Relaxed structures: ZrPI

Sheets with different numbers of (0001) layers were taken from layered ZrPI, stacked as in the bulk. Indices refer to the conventional cell of the ordered crystal (P3m1). Each sheet stands free in vacuum, and its atoms and in-plane lattice relaxed.

ZrPI (P3m1), relaxed in r2SCAN+rVV10 (our DFT code):
{"group": "P3m1", "cell": {"a": 3.882, "c": 6.426}, "sites": [["I", "1b", "1/3", "2/3", 0.2757], ["P", "1a", 0, 0, 0.7694], ["Zr", "1c", "2/3", "1/3", 0.9549]]}

A sheet of ZrPI (P3m1), 1 layer, relaxed in PBE+D3(BJ) (GPAW):
3
Lattice="3.8536 0 0 -1.9268 3.3373 0 0 0 16.2937" pbc="T T F"
I 0 2.225 6.493
Zr 1.927 1.112 8.583
P 0 0 9.776

A sheet of ZrPI (P3m1), 1 layer, relaxed in LDA (our DFT code):
3
Lattice="3.8049 0 0 -1.9025 3.2952 0 0 0 16.2937" pbc="T T F"
I 0 2.197 6.525
Zr 1.902 1.098 8.567
P 0 0 9.759

A sheet of ZrPI (P3m1), 1 layer, relaxed in r2SCAN+rVV10 (our DFT code):
3
Lattice="3.8978 0 0 -1.9489 3.3756 0 0 0 16.2937" pbc="T T F"
I 0 2.25 6.508
Zr 1.949 1.125 8.593
P 0 0 9.751

A sheet of ZrPI (P3m1), 2 layers, relaxed in PBE+D3(BJ) (GPAW):
6
Lattice="3.839 0 0 -1.9195 3.3246 0 0 0 22.5232" pbc="T T F"
I 0 2.216 6.442
Zr 1.919 1.108 8.528
P 0 0 9.741
I 0 2.216 12.768
Zr 1.919 1.108 14.854
P 0 0 16.058

A sheet of ZrPI (P3m1), 2 layers, relaxed in LDA (our DFT code):
6
Lattice="3.7932 0 0 -1.8966 3.285 0 0 0 22.5232" pbc="T T F"
I 0 2.19 6.52
Zr 1.897 1.095 8.557
P 0 0 9.779
I 0 2.19 12.747
Zr 1.897 1.095 14.793
P 0 0 15.995

A sheet of ZrPI (P3m1), 2 layers, relaxed in r2SCAN+rVV10 (our DFT code):
6
Lattice="3.892 0 0 -1.946 3.3705 0 0 0 22.5232" pbc="T T F"
I 0 2.247 6.363
Zr 1.946 1.124 8.445
P 0 0 9.615
I 0 2.247 12.878
Zr 1.946 1.124 14.964
P 0 0 16.126

A sheet of ZrPI (P3m1), 3 layers, relaxed in PBE+D3(BJ) (GPAW):
9
Lattice="3.8317 0 0 -1.9159 3.3184 0 0 0 28.7527" pbc="T T F"
I 0 2.212 6.4
Zr 1.916 1.106 8.49
P 0 0 9.707
I 0 2.212 12.724
Zr 1.916 1.106 14.797
P 0 0 16.017
I 0 2.212 19.034
Zr 1.916 1.106 21.118
P 0 0 22.331

A sheet of ZrPI (P3m1), 3 layers, relaxed in LDA (our DFT code):
9
Lattice="3.7873 0 0 -1.8937 3.2799 0 0 0 28.7527" pbc="T T F"
I 0 2.187 6.513
Zr 1.894 1.093 8.554
P 0 0 9.78
I 0 2.187 12.746
Zr 1.894 1.093 14.782
P 0 0 16.01
I 0 2.187 18.979
Zr 1.894 1.093 21.023
P 0 0 22.233

A sheet of ZrPI (P3m1), 3 layers, relaxed in r2SCAN+rVV10 (our DFT code):
9
Lattice="3.8886 0 0 -1.9443 3.3676 0 0 0 28.7527" pbc="T T F"
I 0 2.245 6.224
Zr 1.944 1.123 8.308
P 0 0 9.481
I 0 2.245 12.735
Zr 1.944 1.123 14.814
P 0 0 15.989
I 0 2.245 19.244
Zr 1.944 1.123 21.329
P 0 0 22.496

A sheet of ZrPI (P3m1), 4 layers, relaxed in PBE+D3(BJ) (GPAW):
12
Lattice="3.8279 0 0 -1.914 3.3151 0 0 0 34.9821" pbc="T T F"
I 0 2.21 6.38
Zr 1.914 1.105 8.472
P 0 0 9.692
I 0 2.21 12.696
Zr 1.914 1.105 14.765
P 0 0 15.99
I 0 2.21 18.982
Zr 1.914 1.105 21.051
P 0 0 22.275
I 0 2.21 25.283
Zr 1.914 1.105 27.365
P 0 0 28.585

A sheet of ZrPI (P3m1), 4 layers, relaxed in LDA (our DFT code):
12
Lattice="3.7847 0 0 -1.8923 3.2776 0 0 0 34.9821" pbc="T T F"
I 0 2.185 6.524
Zr 1.892 1.093 8.569
P 0 0 9.796
I 0 2.185 12.752
Zr 1.892 1.093 14.785
P 0 0 16.017
I 0 2.185 18.969
Zr 1.892 1.093 21.002
P 0 0 22.234
I 0 2.185 25.196
Zr 1.892 1.093 27.238
P 0 0 28.455
